Relaxed structures: Sc2InN3

In Sc2InN3, one N atom in 12 (next to 3 In and 3 Sc) was replaced by C, O or S. All runs used one cell of 24 atoms, in which the atoms and the lattice relaxed.

S substituting for N (next to 3 In and 3 Sc) in Sc2InN3 (P-3m1), 1 in 12, relaxed in PBE (Quantum ESPRESSO):
{"group": "P3m1", "cell": {"a": 6.576, "c": 8.031}, "sites": [["In", "1b", "1/3", "2/3", 0.9944], ["In", "3d", 0.3508, 0.1754, 0.0151], ["N", "1b", "1/3", "2/3", 0.4961], ["N", "1c", "2/3", "1/3", 0.1841], ["N", "3d", 0.1673, 0.3345, 0.176], ["N", "3d", 0.3333, 0.1666, 0.497], ["N", "3d", 0.5005, 0.0009, 0.8235], ["S", "1a", 0, 0, 0.8276], ["Sc", "1a", 0, 0, 0.3375], ["Sc", "1c", "2/3", "1/3", 0.6673], ["Sc", "3d", 0.1758, 0.3516, 0.6496], ["Sc", "3d", 0.5, 0.0001, 0.3364]]}
